Crystal record: InSc2F9 (Cmmm)

This crystal was derived from YSc2F9 (Amm2; itself made from ScF3 by substitution) by replacing Y by In.

The DFT code relaxed the cell in PBEsol, with the DFT code's soft PAW datasets, plane waves to 420 eV, Gaussian smearing of 0.02 eV. That geometry also served for the hybrid HSE03. A copy was also relaxed with the machine-learned potential PET-MAD-S 1.6.

Computing times, on virtual CPUs of a shared Intel Xeon (Granite Rapids) server
Method | k-points | One run
PBEsol | 6×5×5 | 78 s on 1 CPU
HSE03 | 3×3×3 | 4.1 min on 1 CPU
PET-MAD-S 1.6 | n/a | under 1 s on 1 CPU
One run is the wall time to compute the 12-atom cell from scratch, at fixed geometry with those k-points, plus any analysis of its bands, orbitals and charges, which differs between methods.

The HSE03 k-mesh misses a band edge, which was reached by a step of 0.10 eV along the PBEsol bands.

Property | PBEsol | HSE03 | PET-MAD-S 1.6
Band gap (eV) | 5.68 | 7.79 | n/a
Formation energy (eV/atom) | −3.476 | n/a | −3.791
Volume per atom (Å³) | 16.75 | n/a | 16.83
Mean static permittivity | 7.7 | n/a | n/a
Bulk modulus (GPa) | 95 | n/a | 96

In PBEsol the gap is indirect; the valence edge is mainly F p.

At 0 K, PBEsol finds no imaginary vibration at the zone centre, though PET-MAD-S 1.6 finds it unstable, with imaginary vibration in a supercell of 48 atoms (down to 34i cm⁻¹).

The crystal is orthorhombic (Cmmm). Its primitive cell in POSCAR format:
InSc2F9
1.0
4.0642 0 0
0 2.8703 8.6143
0 -2.8703 8.6143
F Sc In
9 2 1
Direct
0.5 0.6667 0.6667
0 0.1667 0.6667
0 0.6667 0.1667
0.5 0.9977 0.9977
0 0.4974 0.0069
0 0.0069 0.4974
0.5 0.3356 0.3356
0 0.8359 0.3264
0 0.3264 0.8359
0 0.9983 0.9983
0 0.335 0.335
0 0.6667 0.6667